MgCdNb2S7 (C2)

This crystal was built from Mg2Nb2O7 (C2/m) by replacing O by S, then replacing 50% of the Mg by Cd in an ordered pattern.

How was it computed?
The geometry is from HSE06 (our DFT code, 420 eV cutoff) under symmetry constraints. Values from r2SCAN (our DFT code) and the machine-learned potential PET-OMat-S follow a separate relaxation.

Computing times, on virtual CPUs of a shared AMD EPYC server
Method | k-points | One run
HSE06 (our DFT code) | 4×4×4 | 2.6 min on 2 CPUs
r2SCAN (our DFT code) | 4×4×4 | 84 s on 1 CPU
r2SCAN+rVV10 (VASP) | 4×4×4 | not given
MS1 (VASP) | 4×4×4 | not given
DD-r2SCANH (VASP) | 2×2×2 | not given
PET-OMat-S | n/a | under 1 s on 1 CPU
One run is the wall time to compute the 11-atom cell from scratch, at fixed geometry with those k-points, plus any analysis of its bands, orbitals and charges, which differs between methods. One run of DD-r2SCANH (VASP) leaves out the run for its permittivity.

The formation energy's elemental references include the S8 molecule.

Where are the atoms?
The crystal is monoclinic (C2). Its primitive cell in extended XYZ format, in Å:
11
Lattice="3.8806 -5.6766 0.1543 3.8806 5.6766 0.1543 -1.0969 0 6.3207" pbc="T T T"
S 3.332 -5.504 3.315
S 2.45 -0.005 4.774
S 4.214 -0.005 1.855
S 1.713 2.005 1.401
S 5.133 -1.991 5.14
S 4.951 2.005 5.228
S 1.531 -1.991 1.489
Cd 3.881 -2.31 0.154
Mg 3.881 2.118 0.154
Nb 1.683 0.001 2.558
Nb 4.982 0.001 4.071

What does the calculation predict?
Property | Method and value
Band gap (eV) | HSE06 gives 1.23, r2SCAN gives 0.74
Formation energy (eV/atom) | HSE06 gives −0.865, r2SCAN gives −0.957, PET-OMat-S gives −0.750
Volume per atom (Å³) | HSE06 gives 25.49, r2SCAN gives 25.44, PET-OMat-S gives 25.98
Harmonic-mean electron mass (m_e) | r2SCAN gives 0.486
Harmonic-mean hole mass (m_e) | r2SCAN gives 1.43

Local-orbital WC in the program SIESTA disagrees on the band gap, giving 0.24 eV. PBEsol in our DFT code disagrees on the band gap, giving 0.27 eV.

What is known of its stability?
At 0 K, HSE06 finds it unstable, with imaginary vibration at the zone centre (down to 111i cm⁻¹).